CdHg3Br8 (P-42m)

CdHg3Br8 was modelled from CdHg3I8 (P-42m; itself made from HgI2 by substitution) by replacing I by Br.

How was it computed?
Structure relaxed by PBE+D3(BJ) in the program VASP. Also run on that structure: the hybrid HSE06@PBE (GPAW). Relaxed separately: the machine-learned potential PET-OMat-S+D3(BJ).

Computing times, on virtual CPUs of a shared server
Method | k-points | One run
PBE+D3(BJ) (VASP) | 4×4×2 | not given
r2SCAN+D3(BJ) (VASP) | 4×4×2 | not given
HSE06@PBE (GPAW) | 2×2×1 | 83 s on 4 CPUs
PET-OMat-S+D3(BJ) | n/a | under 1 s on 1 CPU
One run is the wall time to compute the 12-atom cell from scratch, at fixed geometry with those k-points, plus any analysis of its bands, orbitals and charges, which differs between methods.

Spin-orbit coupling is left out of the properties listed below, though the crystal holds Hg. The formation energy's elemental references include the Br2 molecule.

Where are the atoms?
The crystal is tetragonal (P-42m). Its primitive cell in fractional coordinates:
a, b, c = 5.912, 5.912, 11.4 Å; α, β, γ = 90°, 90°, 90°
Cd 0 0 0
Br 0.2473 0.7527 0.1429
Br 0.25 0.75 0.6452
Br 0.75 0.75 0.3548
Br 0.7527 0.7527 0.8571
Br 0.7527 0.2473 0.1429
Br 0.75 0.25 0.6452
Br 0.25 0.25 0.3548
Br 0.2473 0.2473 0.8571
Hg 0 0.5 0.5
Hg 0.5 0 0.5
Hg 0.5 0.5 0

What is known of its stability?
At 0 K, PET-OMat-S+D3(BJ) finds a vibration that is very soft or unstable.

What does the calculation predict?
Property | PBE+D3(BJ) | HSE06@PBE | PET-OMat-S+D3(BJ)
Band gap (eV) | 1.49 | 2.58 | n/a
Formation energy (eV/atom) | −0.716 | n/a | −0.768
Volume per atom (Å³) | 33.20 | n/a | 33.19
Harmonic-mean electron mass (m_e) | 0.255 | n/a | n/a

In PBE+D3(BJ) the gap is direct; the valence edge is mainly Br p; the conduction edge is mainly Hg s and Br p.